Relaxed structures: HfZr5N6

A uniaxial stress strained HfZr5N6 along [001]. Positive strain is tensile. Indices refer to the conventional cell of the ordered crystal (C2/m). On the cubic axes of the simpler crystal in which Zr and Hf aren't told apart, [001] is of the type <211>. The atoms and the rest of the lattice relaxed, so that the only stress is the imposed one.

HfZr5N6 (C2/m), relaxed in PBE (GPAW):
{"group": "C2/m", "cell": {"a": 5.605, "b": 9.718, "c": 5.605, "beta": 109.47}, "sites": [["Hf", "2a", 0, 0, 0], ["N", "4i", 0.2469, 0, 0.7521], ["N", "8j", 0.2472, 0.1647, 0.2474], ["Zr", "2d", 0, 0.5, 0.5], ["Zr", "4g", 0, 0.3331, 0], ["Zr", "4h", 0, 0.1675, 0.5]]}

HfZr5N6 (C2/m), +0.5% uniaxial strain along [001], relaxed in PBE (GPAW):
{"group": "C2/m", "cell": {"a": 5.599, "b": 9.707, "c": 5.633, "beta": 109.52}, "sites": [["Hf", "2a", 0, 0, 0], ["N", "4i", 0.2469, 0, 0.7523], ["N", "8j", 0.2472, 0.1647, 0.2473], ["Zr", "2d", 0, 0.5, 0.5], ["Zr", "4g", 0, 0.3331, 0], ["Zr", "4h", 0, 0.1674, 0.5]]}

HfZr5N6 (C2/m), +1% uniaxial strain along [001], relaxed in PBE (GPAW):
{"group": "C2/m", "cell": {"a": 5.593, "b": 9.697, "c": 5.661, "beta": 109.57}, "sites": [["Hf", "2a", 0, 0, 0], ["N", "4i", 0.2468, 0, 0.7524], ["N", "8j", 0.2472, 0.1647, 0.2472], ["Zr", "2d", 0, 0.5, 0.5], ["Zr", "4g", 0, 0.3331, 0], ["Zr", "4h", 0, 0.1673, 0.5]]}

HfZr5N6 (C2/m), +1.5% uniaxial strain along [001], relaxed in PBE (GPAW):
{"group": "C2/m", "cell": {"a": 5.587, "b": 9.687, "c": 5.689, "beta": 109.62}, "sites": [["Hf", "2a", 0, 0, 0], ["N", "4i", 0.2468, 0, 0.7526], ["N", "8j", 0.2472, 0.1647, 0.2471], ["Zr", "2d", 0, 0.5, 0.5], ["Zr", "4g", 0, 0.3332, 0], ["Zr", "4h", 0, 0.1673, 0.5]]}

HfZr5N6 (C2/m), +1.5% uniaxial strain along [001], other dimensions held, relaxed in PBE (GPAW):
{"group": "C2/m", "cell": {"a": 5.614, "b": 9.718, "c": 5.689, "beta": 109.74}, "sites": [["Hf", "2a", 0, 0, 0], ["N", "4i", 0.2467, 0, 0.7526], ["N", "8j", 0.2471, 0.1647, 0.2471], ["Zr", "2d", 0, 0.5, 0.5], ["Zr", "4g", 0, 0.3332, 0], ["Zr", "4h", 0, 0.1673, 0.5]]}
